Computed properties of BaMnCoAs2 (I-4m2)

The starting structure is that of BaFe2As2 (I4/mmm), with Fe replaced by equal parts of Mn and Co in one ordered arrangement.

How was it computed?
PBE: plane-wave DFT (VASP), gave the structure
SevenNet-l3i5: machine-learned potential, relaxed for itself

Computing times, on virtual CPUs of a shared server
Method | k-points | One run
PBE (VASP) | 10×10×10 | 3.4 min on 4 CPUs
SevenNet-l3i5 | n/a | under 1 s on 1 CPU
One run is the wall time to compute the 5-atom cell from scratch, at fixed geometry with those k-points, plus any analysis of its bands, orbitals and charges, which differs between methods.

The formation energy's elemental references include antiferromagnetic fcc Mn. Bulk BaMnCoAs2 was computed with parallel spins. At its relaxed geometry under PBE, one antiparallel start ends about 20 meV per magnetic atom higher, and no other order was tried.

Where are the atoms?
The crystal is tetragonal (I-4m2). Its primitive cell in fractional coordinates:
a, b, c = 3.982, 3.982, 7.15 Å; α, β, γ = 106.17°, 73.83°, 90°
Mn 0.25 0.25 0.5
Co 0.75 0.75 0.5
As 0.352 0.648 0.296
As 0.648 0.352 0.704
Ba 0 0 0

What is known of its stability?
At 0 K, SevenNet-l3i5 finds no imaginary vibration in a supercell of 20 atoms.

What does the calculation predict?
Property | Method and value
Formation energy (eV/atom) | SevenNet-l3i5 gives −0.623
Volume per atom (Å³) | SevenNet-l3i5 gives 20.62
Bulk modulus (GPa) | SevenNet-l3i5 gives 49